Relaxed structures: Ti2InN

Biaxial strain was applied to Ti2InN in the (0001) plane. Positive strain is tensile. The atoms and the rest of the lattice relaxed, so that the only stress is the imposed one.

Ti2InN (P63/mmc), relaxed in r2SCAN (VASP):
{"group": "P6_3/mmc", "cell": {"a": 3.073, "c": 14.038}, "sites": [["In", "2c", "1/3", "2/3", 0.25], ["N", "2a", 0, 0, 0], ["Ti", "4f", "1/3", "2/3", 0.5799]]}

Ti2InN (P63/mmc), relaxed in MS-PBEl (VASP):
{"group": "P6_3/mmc", "cell": {"a": 3.077, "c": 14.061}, "sites": [["In", "2c", "1/3", "2/3", 0.25], ["N", "2a", 0, 0, 0], ["Ti", "4f", "1/3", "2/3", 0.5805]]}

Ti2InN (P63/mmc), -1.5% biaxial strain in the (0001) plane, relaxed in r2SCAN (VASP):
{"group": "P6_3/mmc", "cell": {"a": 3.027, "c": 14.196}, "sites": [["In", "2c", "1/3", "2/3", 0.25], ["N", "2a", 0, 0, 0], ["Ti", "4f", "1/3", "2/3", 0.5805]]}

Ti2InN (P63/mmc), -1.5% biaxial strain in the (0001) plane, relaxed in PBEsol (VASP):
{"group": "P6_3/mmc", "cell": {"a": 3.008, "c": 14.058}, "sites": [["In", "2c", "1/3", "2/3", 0.25], ["N", "2a", 0, 0, 0], ["Ti", "4f", "1/3", "2/3", 0.58]]}

Ti2InN (P63/mmc), -1.5% biaxial strain in the (0001) plane, relaxed in MS-PBEl (VASP):
{"group": "P6_3/mmc", "cell": {"a": 3.031, "c": 14.217}, "sites": [["In", "2c", "1/3", "2/3", 0.25], ["N", "2a", 0, 0, 0], ["Ti", "4f", "1/3", "2/3", 0.581]]}

Ti2InN (P63/mmc), +1.5% biaxial strain in the (0001) plane, relaxed in r2SCAN (VASP):
{"group": "P6_3/mmc", "cell": {"a": 3.119, "c": 13.853}, "sites": [["In", "2c", "1/3", "2/3", 0.25], ["N", "2a", 0, 0, 0], ["Ti", "4f", "1/3", "2/3", 0.5786]]}

Ti2InN (P63/mmc), +1.5% biaxial strain in the (0001) plane, relaxed in PBEsol (VASP):
{"group": "P6_3/mmc", "cell": {"a": 3.1, "c": 13.705}, "sites": [["In", "2c", "1/3", "2/3", 0.25], ["N", "2a", 0, 0, 0], ["Ti", "4f", "1/3", "2/3", 0.5777]]}

Ti2InN (P63/mmc), +1.5% biaxial strain in the (0001) plane, relaxed in MS-PBEl (VASP):
{"group": "P6_3/mmc", "cell": {"a": 3.123, "c": 13.881}, "sites": [["In", "2c", "1/3", "2/3", 0.25], ["N", "2a", 0, 0, 0], ["Ti", "4f", "1/3", "2/3", 0.5795]]}

Ti2InN (P63/mmc), +3% biaxial strain in the (0001) plane, relaxed in r2SCAN (VASP):
{"group": "P6_3/mmc", "cell": {"a": 3.165, "c": 13.714}, "sites": [["In", "2c", "1/3", "2/3", 0.25], ["N", "2a", 0, 0, 0], ["Ti", "4f", "1/3", "2/3", 0.5772]]}

Ti2InN (P63/mmc), +3% biaxial strain in the (0001) plane, relaxed in PBEsol (VASP):
{"group": "P6_3/mmc", "cell": {"a": 3.145, "c": 13.579}, "sites": [["In", "2c", "1/3", "2/3", 0.25], ["N", "2a", 0, 0, 0], ["Ti", "4f", "1/3", "2/3", 0.5766]]}

Ti2InN (P63/mmc), +3% biaxial strain in the (0001) plane, relaxed in MS-PBEl (VASP):
{"group": "P6_3/mmc", "cell": {"a": 3.17, "c": 13.724}, "sites": [["In", "2c", "1/3", "2/3", 0.25], ["N", "2a", 0, 0, 0], ["Ti", "4f", "1/3", "2/3", 0.578]]}

Ti2InN (P63/mmc), +3% biaxial strain in the (0001) plane, other dimensions held, relaxed in r2SCAN (VASP):
{"group": "P6_3/mmc", "cell": {"a": 3.165, "c": 14.04}, "sites": [["In", "2c", "1/3", "2/3", 0.25], ["N", "2a", 0, 0, 0], ["Ti", "4f", "1/3", "2/3", 0.5766]]}

Ti2InN (P63/mmc), +3% biaxial strain in the (0001) plane, other dimensions held, relaxed in PBEsol (VASP):
{"group": "P6_3/mmc", "cell": {"a": 3.145, "c": 13.895}, "sites": [["In", "2c", "1/3", "2/3", 0.25], ["N", "2a", 0, 0, 0], ["Ti", "4f", "1/3", "2/3", 0.5759]]}

Ti2InN (P63/mmc), +3% biaxial strain in the (0001) plane, other dimensions held, relaxed in MS-PBEl (VASP):
{"group": "P6_3/mmc", "cell": {"a": 3.17, "c": 14.06}, "sites": [["In", "2c", "1/3", "2/3", 0.25], ["N", "2a", 0, 0, 0], ["Ti", "4f", "1/3", "2/3", 0.5775]]}
